Crystal record: LaAlO (P4/nmm)

LaAlO was built from LaInO (P4/nmm) by replacing In by Al.

Structure relaxed by PBEsol in the program VASP. Relaxed separately: the hybrid HSE06 (VASP), the machine-learned potential MACE-MPA-0 and r2SCAN (VASP).

Computing times, on virtual CPUs of a shared Intel Xeon server
Method | k-points | One run
PBEsol (VASP) | 10×10×5 | 2.4 min on 1 CPU
r2SCAN (VASP) | 10×10×5 | 2.3 min on 2 CPUs
TM (VASP) | 10×10×5 | 2.4 min on 2 CPUs
HSE06 (VASP) | 8×8×4 | 5.4 min on 16 CPUs
MACE-MPA-0 | n/a | under 1 s on 1 CPU
One run is the wall time to compute the 6-atom cell from scratch, at fixed geometry with those k-points, plus any analysis of its bands, orbitals and charges, which differs between methods. HSE06 (VASP) takes its exact exchange from every second k-point along each axis.

HSE06 tends to make a metal's bands too wide and its moments too large, so a GGA is often nearer to measurement. The density of states is a broadened average over interpolated bands, and can be 20% or more from the value at the Fermi level itself.

{"space_group": "P4/nmm (No. 129, origin choice 1)", "abc_angstrom": [3.953, 3.953, 8.391], "angles": [90, 90, 90], "sites": [["O", "2a", 0, 0, 0], ["Al", "2c", 0, 0.5, 0.4445], ["La", "2c", 0.5, 0, 0.1472]]}

Property | Method and value
Formation energy (eV/atom) | PBEsol gives −1.940, HSE06 gives −2.014, MACE-MPA-0 gives −1.991
Volume per atom (Å³) | PBEsol gives 21.86, HSE06 gives 22.42, MACE-MPA-0 gives 22.17, r2SCAN gives 22.56
Density of states at E_F (states/eV per atom) | PBEsol gives 0.56, HSE06 gives 0.39, r2SCAN gives 0.50
Highest phonon at Γ (cm⁻¹) | PBEsol gives 453, MACE-MPA-0 gives 420, r2SCAN gives 453

It has no band gap in PBEsol. It has none in HSE06 either.

At 0 K, PBEsol finds almost no stiffness against one strain.